Relaxed structures: Hf2ZrSe4Te2

Hydrostatic pressure was applied to Hf2ZrSe4Te2. The atoms and the lattice relaxed at each pressure.

Hf2ZrSe4Te2 (Cm), at 2 GPa, relaxed in r2SCAN+D3(BJ) (VASP):
{"group": "Cm", "cell": {"a": 19.68, "b": 3.785, "c": 6.213, "beta": 90.23}, "sites": [["Hf", "2a", 0.1647, 0.5, 0.0082], ["Hf", "2a", 0.3323, 0, 0.0134], ["Se", "2a", 0.058, 0.5, 0.2642], ["Se", "2a", 0.1118, 0, 0.7588], ["Se", "2a", 0.222, 0, 0.2509], ["Se", "2a", 0.388, 0.5, 0.2514], ["Te", "2a", 0.276, 0.5, 0.7169], ["Te", "2a", 0.445, 0, 0.7192], ["Zr", "2a", 0.0023, 0, 0.0169]]}

Hf2ZrSe4Te2 (Cm), at 2 GPa, relaxed in rev-vdW-DF2 (VASP):
{"group": "Cm", "cell": {"a": 19.539, "b": 3.741, "c": 6.215, "beta": 90.0}, "sites": [["Hf", "2a", 0.1675, 0.5, 0.9853], ["Hf", "2a", 0.3356, 0, 0.9918], ["Se", "2a", 0.1117, 0, 0.7418], ["Se", "2a", 0.2783, 0.5, 0.7424], ["Se", "2a", 0.3881, 0.5, 0.249], ["Se", "2a", 0.4424, 0, 0.7297], ["Te", "2a", 0.0551, 0.5, 0.2871], ["Te", "2a", 0.2237, 0, 0.2887], ["Zr", "2a", 0.4975, 0.5, 0.9843]]}

Hf2ZrSe4Te2 (Cm), at 4 GPa, relaxed in r2SCAN+D3(BJ) (VASP):
{"group": "Cm", "cell": {"a": 19.485, "b": 3.743, "c": 6.088, "beta": 90.19}, "sites": [["Hf", "2a", 0.1646, 0.5, 0.0074], ["Hf", "2a", 0.3323, 0, 0.0141], ["Se", "2a", 0.0582, 0.5, 0.2712], ["Se", "2a", 0.1117, 0, 0.7507], ["Se", "2a", 0.2216, 0, 0.2571], ["Se", "2a", 0.3882, 0.5, 0.2582], ["Te", "2a", 0.2761, 0.5, 0.7109], ["Te", "2a", 0.4449, 0, 0.7134], ["Zr", "2a", 0.0024, 0, 0.0169]]}

Hf2ZrSe4Te2 (Cm), at 4 GPa, relaxed in rev-vdW-DF2 (VASP):
{"group": "Cm", "cell": {"a": 19.316, "b": 3.698, "c": 6.097, "beta": 90.04}, "sites": [["Hf", "2a", 0.1643, 0.5, 0.9926], ["Hf", "2a", 0.3324, 0, 0.9853], ["Se", "2a", 0.0577, 0.5, 0.7224], ["Se", "2a", 0.1119, 0, 0.2571], ["Se", "2a", 0.2213, 0, 0.736], ["Se", "2a", 0.3884, 0.5, 0.7349], ["Te", "2a", 0.2764, 0.5, 0.2946], ["Te", "2a", 0.4449, 0, 0.2929], ["Zr", "2a", 0.0026, 0, 0.9844]]}

Hf2ZrSe4Te2 (Cm), at 6 GPa, relaxed in r2SCAN+D3(BJ) (VASP):
{"group": "Cm", "cell": {"a": 19.305, "b": 3.706, "c": 5.998, "beta": 90.16}, "sites": [["Hf", "2a", 0.1645, 0.5, 0.0068], ["Hf", "2a", 0.3323, 0, 0.0143], ["Se", "2a", 0.0583, 0.5, 0.2768], ["Se", "2a", 0.1117, 0, 0.7446], ["Se", "2a", 0.2214, 0, 0.262], ["Se", "2a", 0.3883, 0.5, 0.2635], ["Te", "2a", 0.2762, 0.5, 0.7064], ["Te", "2a", 0.4449, 0, 0.7089], ["Zr", "2a", 0.0025, 0, 0.0168]]}

Hf2ZrSe4Te2 (Cm), at 6 GPa, relaxed in rev-vdW-DF2 (VASP):
{"group": "Cm", "cell": {"a": 19.115, "b": 3.659, "c": 6.02, "beta": 90.1}, "sites": [["Hf", "2a", 0.1642, 0.5, 0.9932], ["Hf", "2a", 0.3324, 0, 0.9853], ["Se", "2a", 0.0578, 0.5, 0.717], ["Se", "2a", 0.112, 0, 0.263], ["Se", "2a", 0.2211, 0, 0.7313], ["Se", "2a", 0.3884, 0.5, 0.7299], ["Te", "2a", 0.2765, 0.5, 0.2989], ["Te", "2a", 0.445, 0, 0.297], ["Zr", "2a", 0.0027, 0, 0.9845]]}

Hf2ZrSe4Te2 (Cm), at 8 GPa, relaxed in r2SCAN+D3(BJ) (VASP):
{"group": "Cm", "cell": {"a": 19.134, "b": 3.67, "c": 5.931, "beta": 90.11}, "sites": [["Hf", "2a", 0.1644, 0.5, 0.0065], ["Hf", "2a", 0.3323, 0, 0.0143], ["Se", "2a", 0.0584, 0.5, 0.2813], ["Se", "2a", 0.1117, 0, 0.7396], ["Se", "2a", 0.2212, 0, 0.2661], ["Se", "2a", 0.3883, 0.5, 0.2678], ["Te", "2a", 0.2762, 0.5, 0.7027], ["Te", "2a", 0.4448, 0, 0.7053], ["Zr", "2a", 0.0026, 0, 0.0165]]}

Hf2ZrSe4Te2 (Cm), at 8 GPa, relaxed in rev-vdW-DF2 (VASP):
{"group": "Cm", "cell": {"a": 18.933, "b": 3.621, "c": 5.965, "beta": 90.13}, "sites": [["Hf", "2a", 0.1641, 0.5, 0.9936], ["Hf", "2a", 0.3323, 0, 0.9853], ["Se", "2a", 0.0578, 0.5, 0.7128], ["Se", "2a", 0.112, 0, 0.2677], ["Se", "2a", 0.2209, 0, 0.7274], ["Se", "2a", 0.3884, 0.5, 0.726], ["Te", "2a", 0.2766, 0.5, 0.3022], ["Te", "2a", 0.445, 0, 0.3003], ["Zr", "2a", 0.0028, 0, 0.9846]]}
